Relaxed structures: PdBr3

Sheets with different numbers of (001) layers were taken from layered PdBr3, stacked as in the bulk. Each sheet stands free in vacuum, and its atoms and in-plane lattice relaxed.

PdBr3 (C2/m), relaxed in r2SCAN+D3(BJ) (our DFT code):
{"group": "C2/m", "cell": {"a": 6.501, "b": 11.248, "c": 6.028, "beta": 106.05}, "sites": [["Br", "4i", 0.2007, 0, 0.2684], ["Br", "8j", 0.2392, 0.3269, 0.2388], ["Pd", "4g", 0, 0.1637, 0]]}

PdBr3 (C2/m), relaxed in rVV10 (our DFT code):
{"group": "C2/m", "cell": {"a": 6.591, "b": 11.409, "c": 6.003, "beta": 105.78}, "sites": [["Br", "4i", 0.2021, 0, 0.277], ["Br", "8j", 0.2347, 0.3291, 0.2431], ["Pd", "4g", 0, 0.1634, 0]]}

PdBr3 (C2/m), relaxed in r2SCAN+D3(BJ)-ATM (our DFT code):
{"group": "C2/m", "cell": {"a": 6.514, "b": 11.27, "c": 6.061, "beta": 106.14}, "sites": [["Br", "4i", 0.2009, 0, 0.2658], ["Br", "8j", 0.2402, 0.3265, 0.2382], ["Pd", "4g", 0, 0.1641, 0]]}

PdBr3 (C2/m), relaxed in optB88-vdW (CP2K):
{"group": "C2/m", "cell": {"a": 6.559, "b": 11.345, "c": 6.2, "beta": 108.88}, "sites": [["Br", "4i", 0.2246, 0, 0.2632], ["Br", "8j", 0.248, 0.3282, 0.2453], ["Pd", "4g", 0, 0.1654, 0]]}

A sheet of PdBr3 (C2/m), 1 layer, relaxed in r2SCAN+D3(BJ) (our DFT code):
8
Lattice="6.5114 -0.0962 0 -3.3343 5.5937 0 0 0 16.2012" pbc="T T F"
Br 3.895 2.805 6.641
Br 0.486 4.775 6.641
Br 0.501 0.867 6.674
Pd 4.852 0.863 8.101
Pd -1.674 4.634 8.101
Br 2.676 4.631 9.527
Br 2.691 0.722 9.56
Br -0.718 2.692 9.56

A sheet of PdBr3 (C2/m), 1 layer, relaxed in rVV10 (our DFT code):
8
Lattice="6.4476 -0.0249 0 -3.2407 5.5741 0 0 0 16.2012" pbc="T T F"
Br 0.532 0.921 6.576
Br 3.793 2.84 6.631
Br 0.567 4.704 6.631
Pd 4.854 0.896 8.101
Pd -1.647 4.653 8.101
Br 2.64 0.845 9.57
Br -0.586 2.709 9.57
Br 2.675 4.629 9.625

A sheet of PdBr3 (C2/m), 1 layer, relaxed in r2SCAN+D3(BJ)-ATM (our DFT code):
8
Lattice="6.5106 -0.0897 0 -3.3282 5.5963 0 0 0 16.2012" pbc="T T F"
Br 3.894 2.81 6.648
Br 0.49 4.777 6.648
Br 0.501 0.867 6.667
Pd 4.858 0.866 8.101
Pd -1.675 4.641 8.101
Br 2.681 4.64 9.534
Br 2.692 0.73 9.554
Br -0.712 2.697 9.554

A sheet of PdBr3 (C2/m), 1 layer, relaxed in optB88-vdW (CP2K) (doubtful):
8
Lattice="6.4644 -0.0057 0 -3.2324 5.5982 0 0 0 16.2012" pbc="T T F"
Br 0.514 0.889 6.616
Br 3.823 2.797 6.617
Br 0.515 4.709 6.617
Pd 4.849 0.928 8.101
Pd -1.617 4.664 8.101
Br 2.717 0.883 9.584
Br -0.592 2.795 9.584
Br 2.718 4.704 9.585

A sheet of PdBr3 (C2/m), 2 layers, relaxed in r2SCAN+D3(BJ) (our DFT code):
16
Lattice="6.4752 -0.0021 0 -3.2347 5.6094 0 0 0 21.9759" pbc="T T F"
Br 0.448 0.775 6.707
Br 3.842 2.861 6.682
Br 0.56 4.757 6.682
Pd 4.858 0.871 8.121
Pd -1.671 4.644 8.121
Br 2.738 0.805 9.476
Br -0.669 2.774 9.476
Br 2.791 4.829 9.804
Br 1.255 2.172 12.172
Br 4.543 0.586 12.5
Br -1.76 4.229 12.5
Pd 2.422 0.52 13.855
Pd -0.758 2.359 13.855
Br 0.358 0.619 15.269
Br 3.486 2.244 15.294
Br 0.204 4.14 15.294

A sheet of PdBr3 (C2/m), 2 layers, relaxed in rVV10 (our DFT code):
16
Lattice="6.5537 0.004 0 -3.2686 5.6804 0 0 0 21.9759" pbc="T T F"
Br 0.462 0.799 6.661
Br 3.863 2.892 6.657
Br 0.577 4.791 6.657
Pd 4.921 0.888 8.115
Pd -1.687 4.707 8.115
Br 2.762 0.846 9.5
Br -0.646 2.816 9.5
Br 2.824 4.887 9.841
Br 1.277 2.21 12.135
Br 4.608 0.571 12.476
Br -1.806 4.278 12.476
Pd 2.45 0.529 13.861
Pd -0.765 2.387 13.861
Br 0.355 0.614 15.315
Br 3.525 2.306 15.319
Br 0.238 4.206 15.319

A sheet of PdBr3 (C2/m), 2 layers, relaxed in r2SCAN+D3(BJ)-ATM (our DFT code):
16
Lattice="6.4839 -0.0052 0 -3.2417 5.6154 0 0 0 21.9759" pbc="T T F"
Br 0.447 0.773 6.698
Br 3.846 2.859 6.669
Br 0.557 4.759 6.669
Pd 4.861 0.867 8.109
Pd -1.676 4.645 8.109
Br 2.74 0.796 9.466
Br -0.678 2.771 9.466
Br 2.788 4.824 9.786
Br 1.26 2.181 12.19
Br 4.55 0.593 12.51
Br -1.758 4.239 12.51
Pd 2.429 0.522 13.867
Pd -0.76 2.365 13.867
Br 0.359 0.622 15.277
Br 3.491 2.245 15.307
Br 0.202 4.146 15.307

A sheet of PdBr3 (C2/m), 2 layers, relaxed in optB88-vdW (CP2K):
16
Lattice="6.5426 -0.0018 0 -3.2681 5.6679 0 0 0 21.9759" pbc="T T F"
Br 0.461 0.798 6.612
Br 3.86 2.839 6.614
Br 0.533 4.761 6.614
Pd 4.899 0.88 8.076
Pd -1.683 4.685 8.076
Br 2.743 0.837 9.488
Br -0.644 2.795 9.488
Br 2.793 4.833 9.733
Br 1.295 2.241 12.242
Br 4.613 0.569 12.488
Br -1.81 4.282 12.488
Pd 2.457 0.526 13.899
Pd -0.771 2.392 13.899
Br 0.352 0.61 15.364
Br 3.556 2.313 15.361
Br 0.229 4.236 15.361

A sheet of PdBr3 (C2/m), 3 layers, relaxed in r2SCAN+D3(BJ) (our DFT code):
24
Lattice="6.4746 -0.0241 0 -3.2535 5.5978 0 0 0 27.7506" pbc="T T F"
Br 3.771 2.853 6.595
Br 0.589 4.692 6.595
Br 0.446 0.771 6.689
Pd 4.842 0.806 8.054
Pd -1.719 4.598 8.054
Br 2.733 0.725 9.402
Br -0.736 2.731 9.402
Br 2.776 4.803 9.842
Br 1.265 2.19 12.362
Br 4.533 0.518 12.475
Br -1.815 4.186 12.475
Pd 2.396 0.464 13.875
Pd -0.794 2.307 13.875
Br 3.543 2.229 15.275
Br 0.162 4.182 15.275
Br 0.336 0.581 15.388
Br 2.047 3.542 17.908
Br 2.337 0.04 18.348
Br -1.132 2.045 18.348
Pd 3.234 1.94 19.697
Pd 0.067 3.771 19.697
Br 1.156 2 21.062
Br 4.234 3.653 21.155
Br 1.051 5.492 21.155

A sheet of PdBr3 (C2/m), 3 layers, relaxed in rVV10 (our DFT code):
24
Lattice="6.5616 -0.0267 0 -3.2992 5.672 0 0 0 27.7506" pbc="T T F"
Br 3.804 2.897 6.58
Br 0.611 4.742 6.58
Br 0.47 0.813 6.661
Pd 4.918 0.836 8.057
Pd -1.731 4.678 8.057
Br 2.77 0.775 9.438
Br -0.712 2.787 9.438
Br 2.81 4.863 9.878
Br 1.29 2.232 12.312
Br 4.604 0.497 12.45
Br -1.868 4.237 12.45
Pd 2.423 0.472 13.875
Pd -0.801 2.335 13.875
Br 3.579 2.283 15.3
Br 0.191 4.241 15.3
Br 0.332 0.574 15.439
Br 2.074 3.588 17.873
Br 2.334 0.019 18.313
Br -1.148 2.032 18.313
Pd 3.266 1.944 19.693
Pd 0.054 3.8 19.693
Br 1.152 1.993 21.09
Br 4.273 3.709 21.17
Br 1.08 5.555 21.17

A sheet of PdBr3 (C2/m), 3 layers, relaxed in r2SCAN+D3(BJ)-ATM (our DFT code):
24
Lattice="6.4869 -0.0218 0 -3.2576 5.6097 0 0 0 27.7506" pbc="T T F"
Br 3.784 2.857 6.585
Br 0.586 4.705 6.585
Br 0.442 0.765 6.677
Pd 4.849 0.809 8.042
Pd -1.72 4.605 8.042
Br 2.738 0.724 9.389
Br -0.74 2.734 9.389
Br 2.78 4.81 9.819
Br 1.265 2.19 12.365
Br 4.541 0.525 12.475
Br -1.812 4.196 12.475
Pd 2.403 0.464 13.875
Pd -0.798 2.314 13.875
Br 3.551 2.231 15.275
Br 0.16 4.191 15.275
Br 0.34 0.588 15.385
Br 2.055 3.555 17.931
Br 2.345 0.044 18.362
Br -1.133 2.054 18.362
Pd 3.243 1.947 19.709
Pd 0.067 3.782 19.709
Br 1.163 2.012 21.074
Br 4.248 3.661 21.165
Br 1.051 5.509 21.165

A sheet of PdBr3 (C2/m), 3 layers, relaxed in optB88-vdW (CP2K):
24
Lattice="6.5476 -0.009 0 -3.2768 5.6687 0 0 0 27.7506" pbc="T T F"
Br 3.852 2.834 6.542
Br 0.533 4.752 6.542
Br 0.464 0.802 6.554
Pd 4.898 0.869 8.008
Pd -1.692 4.677 8.008
Br 2.742 0.814 9.425
Br -0.664 2.782 9.425
Br 2.784 4.817 9.66
Br 1.278 2.211 12.3
Br 4.611 0.512 12.448
Br -1.858 4.251 12.448
Pd 2.426 0.474 13.875
Pd -0.8 2.339 13.875
Br 3.563 2.292 15.303
Br 0.207 4.231 15.303
Br 0.348 0.603 15.451
Br 2.113 3.656 18.091
Br 2.29 0.032 18.326
Br -1.116 2 18.326
Pd 3.276 1.936 19.743
Pd 0.042 3.805 19.743
Br 1.162 2.011 21.197
Br 4.364 3.721 21.209
Br 1.045 5.639 21.209
